Relaxed structures from a DFT study of interstitial H in BN (F-43m)

They can include metastable forms and reference structures, such as a clean host or a free molecule. Learned potentials proposed many of the starting structures, and made any amorphous part.

A periodic cell (B64HN64, charge -1), relaxed in DD-RSH-CAM:
129
Lattice="-7.2194 0 7.2194 0 7.2194 7.2194 -7.2194 7.2194 0" pbc="T T T"
B -7.01 7.008 0.209
H -6.333 6.332 0.888
N -2.71 2.708 2.701
N -4.516 4.514 2.702
N -8.124 8.122 2.7
N -6.321 6.319 2.751
B -1.806 1.804 3.603
B -3.614 3.612 3.606
B -5.42 5.418 3.619
B -7.222 7.22 3.616
N -4.516 2.708 4.508
N -6.322 4.51 4.512
N -2.71 4.514 4.508
N -8.129 6.318 4.511
N -4.513 6.319 4.512
N -9.93 8.123 4.507
N -6.32 8.127 4.511
N -8.125 9.928 4.507
B -3.616 1.805 5.413
B -5.424 3.608 5.414
B -1.807 3.614 5.413
B -7.224 5.414 5.412
B -3.611 5.421 5.413
B -9.029 7.219 5.41
B -5.416 7.223 5.412
B -7.221 9.027 5.411
N -6.322 2.713 6.311
N -8.126 4.514 6.311
N -4.516 4.514 6.313
N -9.926 6.318 6.308
N -6.321 6.319 6.313
N -2.716 6.32 6.31
N -11.736 8.123 6.312
N -8.125 8.123 6.312
N -4.516 8.124 6.312
N -9.931 9.928 6.312
N -6.32 9.924 6.308
N -8.125 11.734 6.312
B -5.423 1.821 7.22
B -7.224 3.607 7.215
B -3.614 3.612 7.221
B -9.027 5.414 7.215
B -5.417 5.415 7.217
B -1.823 5.421 7.22
B -10.823 7.221 7.217
B -7.223 7.221 7.216
B -3.609 7.222 7.215
B -9.029 9.027 7.218
B -5.416 9.025 7.215
B -7.223 10.821 7.217
N -8.126 2.713 8.114
N -9.926 4.51 8.116
N -6.32 4.515 8.117
N -11.687 6.32 8.117
N -8.125 6.319 8.117
N -4.517 6.318 8.117
N -9.926 8.127 8.117
N -6.321 8.123 8.117
N -2.715 8.125 8.115
N -13.509 8.197 8.146
N -11.729 9.936 8.117
N -8.13 9.924 8.117
N -4.513 9.924 8.116
N -9.938 11.727 8.117
N -6.322 11.685 8.116
N -8.198 13.506 8.147
B -7.218 1.82 9.016
B -9.025 3.608 9.015
B -5.417 3.612 9.023
B -10.821 5.418 9.019
B -7.223 5.415 9.022
B -3.614 5.415 9.023
B -12.637 7.226 9.021
B -9.027 7.223 9.024
B -5.418 7.221 9.022
B -1.822 7.216 9.016
B -10.832 9.028 9.025
B -7.225 9.025 9.024
B -3.61 9.024 9.016
B -9.03 10.83 9.025
B -5.421 10.819 9.019
B -7.228 12.634 9.022
N -8.125 4.514 9.921
N -9.925 6.319 9.925
N -6.32 6.318 9.92
N -11.723 8.127 9.933
N -8.126 8.124 9.922
N -4.516 8.123 9.921
N -13.54 9.936 9.928
N -9.932 9.93 9.921
N -6.322 9.923 9.925
N -11.736 11.734 9.921
N -8.13 11.722 9.933
N -9.938 13.538 9.928
B -7.219 3.612 10.826
B -9.026 5.421 10.829
B -5.417 5.415 10.826
B -10.829 7.228 10.83
B -7.224 7.222 10.83
B -3.614 7.217 10.826
B -12.634 9.027 10.826
B -9.031 9.028 10.829
B -5.424 9.024 10.829
B -10.833 10.831 10.826
B -7.23 10.827 10.83
B -9.03 12.632 10.826
N -8.127 6.321 11.722
N -9.937 8.126 11.72
N -6.323 8.125 11.722
N -11.736 9.93 11.725
N -8.128 9.935 11.72
N -13.54 11.727 11.719
N -9.932 11.734 11.726
N -11.729 13.538 11.719
B -7.22 5.422 12.617
B -9.013 7.245 12.646
B -5.424 7.218 12.617
B -10.83 9.028 12.629
B -7.248 9.011 12.646
B -12.634 10.831 12.629
B -9.03 10.828 12.629
B -10.833 12.632 12.63
N -8.164 8.162 13.492
N -9.937 9.935 13.529
N -11.725 11.723 13.528
N -13.511 13.509 13.459
B -9.012 9.01 14.411
B -10.829 10.827 14.429
B -12.637 12.635 14.43

A periodic cell (B64HN64, net moment 1 μB), relaxed in DD-RSH-CAM:
129
Lattice="-7.2194 0 7.2194 0 7.2194 7.2194 -7.2194 7.2194 0" pbc="T T T"
B -5.383 5.383 0.008
B -6.949 6.95 0.274
B -3.606 1.803 1.805
B -5.409 3.599 1.812
B -1.802 3.606 1.804
B -7.212 5.383 1.838
B -3.599 5.409 1.812
B -9.014 7.218 1.805
B -5.382 7.213 1.838
B -7.217 9.015 1.805
N -2.703 2.704 2.707
N -4.506 4.506 2.713
N -6.306 6.306 2.728
N -8.118 8.118 2.706
B -3.611 0.002 3.61
B -5.416 1.804 3.614
B -7.223 3.619 3.603
B -3.606 3.607 3.614
B -0.001 3.611 3.61
B -9.026 5.419 3.608
B -5.408 5.409 3.622
B -1.803 5.417 3.614
B -7.215 7.215 3.616
B -9.022 9.022 3.611
B -5.418 9.026 3.608
N -4.511 2.704 4.515
N -6.315 4.51 4.515
N -2.704 4.512 4.515
N -8.122 6.317 4.512
N -4.509 6.316 4.515
N -9.926 8.121 4.512
N -6.317 8.123 4.511
N -8.121 9.927 4.512
B -5.416 3.606 5.418
B -10.832 5.419 5.414
B -7.219 5.415 5.416
B -3.606 5.417 5.418
B -12.636 7.219 5.426
B -9.024 7.22 5.416
B -5.414 7.22 5.415
B -10.829 9.023 5.418
B -7.219 9.025 5.416
B -9.022 10.829 5.418
B -5.418 10.833 5.414
B -7.218 12.636 5.426
N -6.331 2.7 6.313
N -8.126 4.515 6.312
N -4.512 4.513 6.316
N -9.926 6.317 6.316
N -6.317 6.318 6.316
N -2.7 6.331 6.314
N -11.732 8.118 6.32
N -8.122 8.123 6.316
N -4.514 8.126 6.312
N -9.926 9.927 6.317
N -6.317 9.927 6.316
N -8.118 11.733 6.32
B -7.223 3.608 7.216
B -3.611 3.611 7.22
B -9.024 5.415 7.221
B -5.415 5.416 7.219
B -10.824 7.215 7.226
B -7.22 7.22 7.22
B -3.607 7.224 7.216
B -12.635 9.014 7.223
B -9.024 9.025 7.221
B -5.414 9.025 7.221
B -7.215 10.825 7.225
B -9.014 12.636 7.222
N -8.125 2.7 8.107
N -9.923 4.51 8.122
N -6.321 4.513 8.117
N -11.71 6.307 8.132
N -8.122 6.318 8.12
N -4.513 6.321 8.117
N -9.926 8.123 8.121
N -6.317 8.123 8.12
N -2.7 8.125 8.107
N -11.735 9.928 8.117
N -8.122 9.927 8.121
N -4.509 9.924 8.123
N -9.927 11.737 8.117
N -6.306 11.711 8.132
N -13.484 8.107 8.174
N -8.106 13.485 8.173
B -5.419 3.611 9.021
B -7.221 5.416 9.025
B -3.611 5.42 9.021
B -9.024 7.22 9.026
B -5.415 7.221 9.025
B -10.832 9.026 9.022
B -7.219 9.025 9.025
B -9.026 10.833 9.022
N -8.122 4.512 9.926
N -9.923 6.316 9.929
N -6.321 6.321 9.925
N -11.722 8.122 9.936
N -8.126 8.127 9.923
N -4.512 8.122 9.926
N -13.54 9.928 9.922
N -9.935 9.936 9.914
N -6.315 9.924 9.929
N -11.737 11.737 9.92
N -8.122 11.723 9.935
N -9.927 13.541 9.922
B -5.419 5.42 10.829
B -10.837 7.224 10.823
B -7.224 7.224 10.832
B -9.038 9.039 10.809
B -10.838 10.838 10.822
N -8.125 6.331 11.737
N -9.964 8.134 11.693
N -6.331 8.126 11.737
N -11.743 9.936 11.722
N -8.133 9.965 11.693
N -13.54 11.737 11.73
N -9.935 11.744 11.722
N -11.736 13.541 11.73
B -9.077 7.253 12.582
B -10.85 9.038 12.622
B -7.253 9.077 12.581
B -9.038 10.851 12.621
N -8.303 8.303 13.352
N -9.964 9.965 13.525
N -11.722 11.723 13.535
N -13.486 13.486 13.551
H -7.698 7.706 13.96
B -9.076 9.077 14.406
B -10.837 10.838 14.436

A periodic cell (B64HN64, atomic moments summing to 0.7 μB), relaxed in r2SCAN:
129
Lattice="-7.2194 0 7.2194 0 7.2194 7.2194 -7.2194 7.2194 0" pbc="T T T"
B -1.8 1.807 0.006
B -3.609 1.806 1.808
B -3.611 5.422 1.81
B -7.214 9.023 1.81
H -6.752 5.894 2.273
N -2.708 2.709 2.706
N -4.519 4.526 2.708
N -8.108 8.115 2.709
N -6.141 6.493 2.881
B -3.608 -0.001 3.608
B -5.416 1.807 3.608
B -1.804 1.802 3.607
B -3.614 3.612 3.608
B 0 3.611 3.611
B -1.804 5.414 3.611
B -5.362 5.445 3.661
B -7.187 7.273 3.662
N -4.515 2.707 4.509
N -6.316 4.527 4.503
N -2.71 4.511 4.508
N -8.107 6.321 4.503
N -4.476 6.331 4.548
N -9.926 8.12 4.508
N -6.305 8.16 4.55
N -8.123 9.924 4.506
B -7.217 1.805 5.415
B -3.613 1.801 5.413
B -9.02 3.615 5.416
B -5.418 3.612 5.41
B -1.81 3.603 5.403
B -10.829 5.417 5.416
B -7.215 5.42 5.414
B -3.603 5.418 5.422
B -0.003 5.412 5.409
B -9.023 7.217 5.411
B -5.401 7.233 5.437
B -1.802 7.221 5.419
B -7.217 9.034 5.424
N -6.319 2.709 6.315
N -8.118 4.516 6.316
N -4.518 4.512 6.312
N -9.925 6.317 6.316
N -6.314 6.322 6.32
N -2.715 6.315 6.308
N -11.736 8.119 6.317
N -8.123 8.117 6.312
N -4.503 8.132 6.328
N -9.934 9.921 6.31
N -6.318 9.92 6.308
N -8.132 11.723 6.292
B -5.418 1.803 7.221
B -10.826 3.615 7.225
B -7.218 3.612 7.221
B -3.624 3.603 7.213
B -9.023 5.415 7.222
B -5.415 5.415 7.221
B -1.835 5.406 7.191
B -10.832 7.217 7.22
B -7.219 7.221 7.222
B -3.606 7.221 7.222
B -9.031 9.012 7.212
B -5.413 9.029 7.223
B -7.229 10.8 7.19
B -5.421 12.633 7.222
B -7.221 14.433 7.222
N -8.117 2.708 8.125
N -9.927 4.517 8.126
N -6.317 4.513 8.122
N -11.739 6.321 8.134
N -8.122 6.318 8.122
N -4.513 6.319 8.12
N -13.533 8.114 8.134
N -9.93 8.118 8.118
N -6.315 8.123 8.121
N -2.705 8.123 8.124
N -11.736 9.923 8.12
N -8.133 9.903 8.11
N -4.511 9.931 8.125
N -9.952 11.721 8.11
N -6.328 11.684 8.072
N -8.17 13.527 8.072
B -7.498 12.355 8.748
B -9.023 3.611 9.025
B -5.413 3.611 9.025
B -7.219 5.417 9.025
B -3.616 5.411 9.02
B -9.024 7.222 9.025
B -5.415 7.22 9.025
B -10.821 9.032 9.028
B -7.224 9.018 9.021
B -9.053 10.801 9.015
B -5.422 10.832 9.023
B -9.022 14.432 9.023
B -12.58 7.274 9.057
N -8.121 4.514 9.925
N -9.922 6.322 9.93
N -6.316 6.318 9.927
N -8.122 8.122 9.928
N -4.513 8.122 9.926
N -11.694 8.16 9.94
N -13.533 9.931 9.93
N -9.935 9.92 9.923
N -6.322 9.93 9.921
N -11.731 11.732 9.927
N -8.17 11.683 9.917
N -9.924 13.532 9.921
B -10.807 7.233 10.843
B -7.219 7.22 10.831
B -12.621 9.046 10.843
B -9.021 9.029 10.83
B -10.826 10.832 10.831
B -7.221 10.831 10.822
B -12.633 12.634 10.83
B -9.022 12.634 10.822
N -8.123 6.319 11.731
N -9.914 8.132 11.739
N -6.315 8.122 11.73
N -11.723 9.939 11.74
N -8.119 9.93 11.732
N -13.535 11.732 11.73
N -9.925 11.736 11.731
N -11.732 13.537 11.729
B -10.82 9.033 12.643
B -12.632 10.833 12.638
B -12.635 14.436 12.636
N -8.119 8.124 13.539
N -9.921 9.932 13.541
N -11.73 11.735 13.539
N -13.541 13.533 13.539
